Crystal record: V3Cr4W (Im-3m)

V3Cr4W was modelled from V3W5 (Im-3m) by replacing 80% of the W by Cr in an ordered pattern.

r2SCAN: meta-GGA DFT (VASP), gave the structure
RPA@r2SCAN: random-phase approximation (VASP), at the r2SCAN geometry
MACE-MPA-0: machine-learned potential, relaxed for itself

Computing times, on virtual CPUs of a shared Intel Xeon server
Method | k-points | One run
r2SCAN (VASP) | 9×9×9 | not given
r2SCAN (GPAW) | 9×9×9 | 2.7 min on 6 CPUs
mBEEF (VASP) | 9×9×9 | not given
RPA@r2SCAN (VASP) | n/a | not given
MACE-MPA-0 | n/a | under 1 s on 1 CPU
PBEsol+DMFT (w2dynamics) | 12×12×12 | not given
One run is the wall time to compute the 8-atom cell from scratch, at fixed geometry with those k-points, plus any analysis of its bands, orbitals and charges, which differs between methods. The RPA's time for a cell covers about twenty starts of its program, on the primitive cell and several k-meshes, which count as one run. DMFT's k-points and times are for primitive cells, which can have fewer atoms, and one run covers its bands and all the iterations of its loop.

The properties listed below are for a state with no moment on Cr. The RPA's numerical error is about 5 meV per atom in a crystal with a clear gap and 15 in one without, or at times three times that, so it doesn't resolve smaller differences. Its formation energies count from magnetic elements whose own energies can be 0.1 to 0.2 eV per atom off. The density of states is a broadened average over interpolated bands, and can be 20% or more from the value at the Fermi level itself.

The crystal is cubic (Im-3m). Its primitive cell in POSCAR format:
V3Cr4W
1.0
1.6911 -4.7832 0
1.6911 2.3916 -4.1424
1.6911 2.3916 4.1424
V W Cr
3 1 4
Direct
0 0.5 0.5
0.5 0 0.5
0.5 0.5 0
0 0 0
0.5 0.5 0.5
0.5 0 0
0 0 0.5
0 0.5 0

At 0 K, MACE-MPA-0 finds no imaginary vibration in a supercell of 64 atoms. In r2SCAN it is unstable against its elements. In RPA@r2SCAN (VASP), at the r2SCAN geometry, this crystal's energy of mixing from V3W5 and V3Cr5 in the Im-3m structure is 10.3 meV/atom. Between two structures, the frozen 4f shell of W can add up to 5 meV per atom for each 1% by which their volumes differ.

Property | Method and value
Formation energy (eV/atom) | r2SCAN gives 0.061, RPA@r2SCAN gives −0.063, MACE-MPA-0 gives −0.086
Volume per atom (Å³) | r2SCAN gives 12.57, MACE-MPA-0 gives 12.93
Bulk modulus (GPa) | MACE-MPA-0 gives 287
Density of states within 0.4 eV of E_F (states/eV per atom) | r2SCAN gives 0.80

It has no band gap in r2SCAN, and the states at the Fermi level are mainly Cr d and V d. Dynamical mean-field theory (PBEsol+DMFT in w2dynamics; U = 4.5 eV and J = 0.7 eV on Cr d; U = 4.9 eV and J = 0.64 eV on V d) describes the paramagnet at 600 K. Such results depend on U and J. The paramagnet is a Fermi liquid. It has a mass enhancement of 1.2 and no large unscreened d moment.